Computed properties of BaHfTe3 (Pnma)

The starting structure is that of BaZrS3 (Pnma), with Zr replaced by Hf and S replaced by Te.

Method
The geometry is from PBEsol (GPAW, 450 eV cutoff) under symmetry constraints. Single-point runs followed with the hybrid PBE0@PBE (GPAW). Values from the machine-learned potential PET-OMat-S follow a separate relaxation.

Computing times, on virtual CPUs of a shared server
Method | k-points | One run
PBEsol (GPAW) | 3×2×3 | 3.8 min on 4 CPUs
PBE0@PBE (GPAW) | 2×1×2 | 2.4 min on 6 CPUs
PET-OMat-S | n/a | under 1 s on 1 CPU
One run is the wall time to compute the 20-atom cell from scratch, at fixed geometry with those k-points, plus any analysis of its bands, orbitals and charges, which differs between methods.

Spin-orbit coupling is left out of the properties listed below, though the crystal holds Te.

Structure
The crystal is orthorhombic (Pnma). Its primitive cell in POSCAR format:
BaHfTe3
1.0
8.0153 0 0
0 11.0392 0
0 0 7.4645
Te Ba Hf
12 4 4
Direct
0.003 0.25 0.5894
0.497 0.75 0.0894
0.503 0.25 0.9106
0.997 0.75 0.4106
0.1889 0.9595 0.8189
0.3111 0.0405 0.3189
0.6889 0.5405 0.6811
0.8111 0.4595 0.1811
0.8111 0.0405 0.1811
0.6889 0.9595 0.6811
0.3111 0.4595 0.3189
0.1889 0.5405 0.8189
0.0979 0.25 0.0396
0.4021 0.75 0.5396
0.5979 0.25 0.4604
0.9021 0.75 0.9604
0 0 0.5
0.5 0 0
0.5 0.5 0
0 0.5 0.5

Stability
At 0 K, PBEsol finds it unstable, with imaginary vibration at the zone centre (down to 41i cm⁻¹).

Properties
Property | Method and value
Band gap (eV) | PBEsol gives 0.18, PBE0@PBE gives 1.50
Formation energy (eV/atom) | PBEsol gives −1.146, PET-OMat-S gives −1.151
Volume per atom (Å³) | PBEsol gives 33.02, PET-OMat-S gives 34.84
Bulk modulus (GPa) | PBEsol gives 47, PET-OMat-S gives 42

The PBEsol gap is so narrow that the bands may be crossed or inverted.